Relaxed structures: Al6PAs3Sb2

The amount of Sn in Al6PAs3Sb2 was varied, by putting it in place of one Al atom (site 2 of 6) in cells of 48, 24 and 12 atoms. In each cell the atoms and the lattice relaxed.

Al6PAs3Sb2 (Pm), relaxed in AM05 (VASP):
{"group": "Pm", "cell": {"a": 7.117, "b": 4.113, "c": 10.069, "beta": 90.06}, "sites": [["Al", "1a", 0.3432, 0, 0.6748], ["Al", "1a", 0.6505, 0, 0.3192], ["Al", "1a", 0.9867, 0, 0.9946], ["Al", "1b", 0.1835, 0.5, 0.3476], ["Al", "1b", 0.5106, 0.5, 0.9845], ["Al", "1b", 0.8247, 0.5, 0.6788], ["As", "1a", 0.0009, 0, 0.7496], ["As", "1a", 0.3395, 0, 0.4276], ["As", "1a", 0.6598, 0, 0.072], ["P", "1b", 0.4998, 0.5, 0.7486], ["Sb", "1b", 0.1717, 0.5, 0.086], ["Sb", "1b", 0.829, 0.5, 0.4168]]}

Sn substituting for Al (site 2 of 6) in Al6PAs3Sb2 (Pm), 4.17% Sn, relaxed in r2SCAN (our DFT code):
48
Lattice="7.1282 8.2556 0.0013 7.1282 -8.2556 0.0013 -7.1299 0 -10.0857" pbc="T T T"
Al 0.048 -4.124 -10.018
Al -7.08 -0.004 -10.019
Al 0.118 -0.039 -9.994
Sn -3.64 2.064 -9.974
Al 0.118 4.167 -9.994
Al -3.629 -2.113 -9.917
Al 3.499 -2.015 -9.916
Al 3.483 2.064 -9.924
As -0.005 -4.129 -7.559
As 7.123 0.001 -7.558
P 3.565 -2.061 -7.542
As 0.001 0.001 -7.541
P 3.567 2.064 -7.546
As 0.001 4.127 -7.541
P 3.565 6.188 -7.542
P 3.577 -6.192 -7.429
Al 1.221 -6.192 -6.829
Al 4.703 -4.098 -6.776
Al 1.247 -2.07 -6.849
Al -2.425 -0.03 -6.777
Al 4.684 0.004 -6.807
Al 1.256 2.064 -6.839
Al 4.684 4.123 -6.807
Al 1.247 6.198 -6.849
As 4.709 -4.124 -4.291
As -2.419 -0.004 -4.292
As 4.712 -0.007 -4.315
As 4.712 4.134 -4.315
Sb 1.206 -2.082 -4.216
Sb 8.334 -2.045 -4.215
Sb 1.21 2.064 -4.2
Sb 8.351 2.064 -4.194
Al 5.813 2.064 -3.553
Al 5.813 -6.192 -3.503
Al 5.817 -2.063 -3.499
Al 5.817 6.191 -3.499
Al 2.48 -0.017 -3.279
Al 2.48 4.145 -3.279
Al 2.487 -4.124 -3.217
Al 9.615 -0.004 -3.216
Sb 5.903 -6.192 -0.867
Sb 5.9 -2.053 -0.863
Sb 6.058 2.064 -0.915
Sb 5.9 6.181 -0.863
As 9.482 -3.988 -0.787
As 2.354 -0.14 -0.788
As 9.555 0.015 -0.726
As 9.555 4.113 -0.726

Sn substituting for Al (site 2 of 6) in Al6PAs3Sb2 (Pm), 4.17% Sn, relaxed in PBEsol (our DFT code):
48
Lattice="7.115 8.2435 -0.0036 7.115 -8.2435 -0.0036 -7.11 0 -10.055" pbc="T T T"
Al 0.05 -4.121 -9.988
Al 0.126 -0.045 -9.966
Al 7.165 -0.001 -9.992
Al 0.126 4.167 -9.966
Al -3.615 -2.107 -9.882
Al 3.5 -2.015 -9.885
Sn -3.612 2.061 -9.95
Al 3.482 2.061 -9.895
As -0.004 -4.122 -7.532
P 3.565 -2.057 -7.518
As 0.003 0.001 -7.515
As 7.111 0 -7.535
P 3.567 2.061 -7.522
As 0.003 4.12 -7.515
P 3.565 6.179 -7.518
P 3.575 -6.183 -7.415
Al 1.225 -6.183 -6.82
Al 4.695 -4.093 -6.77
Al 1.25 -2.066 -6.836
Al -2.42 -0.029 -6.766
Al 4.677 0.004 -6.797
Al 1.259 2.061 -6.826
Al 4.677 4.118 -6.797
Al 1.25 6.188 -6.836
As 4.699 -4.119 -4.29
As -2.416 -0.002 -4.286
As 4.705 -0.008 -4.311
As 4.705 4.13 -4.311
Sb 1.21 -2.078 -4.204
Sb 8.325 -2.043 -4.208
Sb 1.211 2.061 -4.191
Sb 8.344 2.061 -4.191
Al 5.806 2.061 -3.559
Al 5.803 -6.183 -3.506
Al 5.808 -2.063 -3.502
Al 5.808 6.185 -3.502
Al 2.481 -0.014 -3.266
Al 2.481 4.135 -3.266
Al 2.487 -4.118 -3.205
Al 9.602 -0.004 -3.209
Sb 5.885 -6.183 -0.874
Sb 5.886 -2.052 -0.871
Sb 6.062 2.061 -0.927
Sb 5.886 6.173 -0.871
As 9.464 -3.988 -0.784
As 2.349 -0.134 -0.781
As 9.541 0.013 -0.726
As 9.541 4.109 -0.726

Sn substituting for Al (site 2 of 6) in Al6PAs3Sb2 (Pm), 8.33% Sn, relaxed in r2SCAN (our DFT code):
24
Lattice="7.1244 4.1731 0.0049 -7.1244 4.1731 -0.0049 0.0069 -4.1731 10.0953" pbc="T T T"
Sn 3.291 2.087 0.106
Al -7.048 4.139 0.073
Al 0.077 4.207 0.077
Al -3.536 2.087 0.203
As 0.028 -0.019 2.535
As 0.028 4.192 2.535
P -3.514 2.087 2.573
P 3.595 2.087 2.665
Al 1.237 2.087 3.209
Al -5.845 2.087 3.258
Al -2.401 4.174 3.308
Al 4.723 4.172 3.313
As -2.402 -0.016 5.799
Sb 1.167 2.087 5.836
As -2.402 4.189 5.799
Sb -5.874 2.087 5.911
Al -1.345 2.087 6.574
Al 5.838 2.087 6.598
Al -4.648 -0.052 6.809
Al 2.476 0.052 6.814
Sb -1.134 -2.087 9.239
Sb -1.214 2.087 9.21
As -4.76 -0.243 9.293
As 2.364 0.243 9.298

Sn substituting for Al (site 2 of 6) in Al6PAs3Sb2 (Pm), 8.33% Sn, relaxed in PBEsol (our DFT code):
24
Lattice="7.104 4.1695 -0.0005 -7.104 4.1695 0.0005 -0.0007 -4.1695 10.0629" pbc="T T T"
Sn 3.252 2.085 0.098
Al -7.032 4.125 0.079
Al 0.072 4.214 0.079
Al -3.497 2.085 0.225
As 0.028 -0.024 2.534
As 0.028 4.193 2.534
P -3.495 2.085 2.585
P 3.585 2.085 2.648
Al 1.233 2.085 3.185
Al -5.824 2.085 3.257
Al -2.398 4.175 3.29
Al 4.706 4.164 3.289
As -2.402 -0.021 5.775
Sb 1.151 2.085 5.811
As -2.402 4.19 5.775
Sb -5.852 2.085 5.906
Al -1.357 2.085 6.545
Al 5.819 2.085 6.564
Al -4.639 -0.059 6.795
Al 2.465 0.059 6.795
Sb -1.119 -2.085 9.203
Sb -1.241 2.085 9.176
As -4.752 -0.261 9.273
As 2.352 0.261 9.273

Sn substituting for Al (site 2 of 6) in Al6PAs3Sb2 (Pm), 16.7% Sn, relaxed in r2SCAN (our DFT code):
12
Lattice="0 -4.1712 0 7.0897 0 0.1194 0.1706 0 10.3991" pbc="T T T"
Al 0.02 0 0.087
Sn 3.286 -2.086 0.273
As 0.17 0 2.564
P 3.758 -2.086 2.939
Al 1.375 -2.086 3.356
Al 4.869 0 3.6
Sb 1.256 -2.086 5.995
As 4.829 0 6.094
Al 5.864 -2.086 6.948
Al 2.53 0 6.931
As 2.385 0 9.399
Sb 6.044 -2.086 9.608

Sn substituting for Al (site 2 of 6) in Al6PAs3Sb2 (Pm), 16.7% Sn, relaxed in PBEsol (our DFT code) (doubtful: this method may have relaxed the cell to another structure than the given one):
12
Lattice="0 -4.2076 0 7.1193 0 0.0005 0.0006 0 10.1729" pbc="T T T"
Al 0.063 0 0.142
Sn 3.528 -2.104 0.167
As 7.116 0 2.589
P 3.575 -2.104 2.734
Al 1.221 -2.104 3.253
Al 4.677 0 3.359
Sb 1.2 -2.104 5.892
As 4.709 0 5.853
Al 5.791 -2.104 6.588
Al 2.448 0 6.827
Sb 6.086 -2.104 9.224
As 2.306 0 9.325

Sn substituting for Al (site 2 of 6) in Al6PAs3Sb2 (Pm), 16.7% Sn, relaxed in AM05 (VASP):
12
Lattice="0 -4.1748 0 7.0804 0 0.1204 0.172 0 10.3887" pbc="T T T"
Al 0.015 0 0.09
Sn 3.262 -2.087 0.291
As 0.182 0 2.564
P 3.765 -2.087 2.932
Al 1.384 -2.087 3.344
Al 4.872 0 3.588
Sb 1.253 -2.087 5.989
As 4.826 0 6.079
Al 5.849 -2.087 6.944
Al 2.53 0 6.921
As 2.385 0 9.394
Sb 6.024 -2.087 9.603
